Tetragonal Nb3WCo12 from first principles

This crystal was built from Nb3MoCo12 (P4/mmm; itself made from NbCo3 by substitution) by replacing Mo by W.

The geometry is from PBE (VASP, 450 eV cutoff) under symmetry constraints. Single-point runs followed with r2SCAN (GPAW). Values from the machine-learned potential PET-OMat-S follow a separate relaxation.

Computing times, on virtual CPUs of a shared server
Method | k-points | One run
PBE (VASP) | 5×5×9 | not given
r2SCAN (GPAW) | 5×5×9 | 8 min on 8 CPUs
PET-OMat-S | n/a | under 1 s on 1 CPU
One run is the wall time to compute the 16-atom cell from scratch, at fixed geometry with those k-points, plus any analysis of its bands, orbitals and charges, which differs between methods.

The density of states is a broadened average over interpolated bands, and can be 20% or more from the value at the Fermi level itself. The properties listed below are for a state with no moment on Co.

Method | Formation energy (eV/atom) | Volume per atom (Å³) | Bulk modulus (GPa) | Density of states within 0.4 eV of E_F (states/eV per atom)
PBE | −0.152 | 11.86 | n/a | 1.01
PET-OMat-S | −0.131 | 11.97 | 212 | n/a
r2SCAN | n/a | n/a | n/a | 0.82

It has no band gap in PBE, and the states at the Fermi level are mainly Co d.

At 0 K, PET-OMat-S finds no imaginary vibration in a supercell of 32 atoms.

{"space_group": "P4/mmm (No. 123)", "abc_angstrom": [7.242, 7.242, 3.618], "angles": [90, 90, 90], "sites": [["Co", "4o", 0.2492, 0.5, 0.5], ["Co", "4m", 0, 0.2452, 0.5], ["Co", "4j", 0.2471, 0.2471, 0], ["Nb", "2f", 0, 0.5, 0], ["Nb", "1c", 0.5, 0.5, 0], ["W", "1a", 0, 0, 0]]}